Relaxed structures: RhCoCuNi

The Co and Rh atoms of RhCoCuNi were arranged in different patterns on the sites that they share. All patterns used one cell of 16 atoms with 8 of these sites, and the atoms and the lattice relaxed.

RhCoCuNi (Pmm2), Pmm2 order with 50% unlike pairs, spin-polarized, relaxed in PBE:
{"group": "Pmm2", "cell": {"a": 2.607, "b": 4.203, "c": 4.457}, "sites": [["Co", "1c", 0.5, 0, 0.8394], ["Cu", "1b", 0, 0.5, 0.6589], ["Ni", "1a", 0, 0, 0.3438], ["Rh", "1d", 0.5, 0.5, 0.1579]]}

RhCoCuNi (Pmm2), Pmm2 order with 100% unlike pairs, spin-polarized, relaxed in PBE:
{"group": "Pmm2", "cell": {"a": 4.213, "b": 5.127, "c": 4.505}, "sites": [["Co", "1a", 0, 0, 0.1616], ["Co", "1d", 0.5, 0.5, 0.8346], ["Cu", "2h", 0.5, 0.2512, 0.3462], ["Ni", "2g", 0, 0.2491, 0.6554], ["Rh", "1b", 0, 0.5, 0.1522], ["Rh", "1c", 0.5, 0, 0.8482]]}
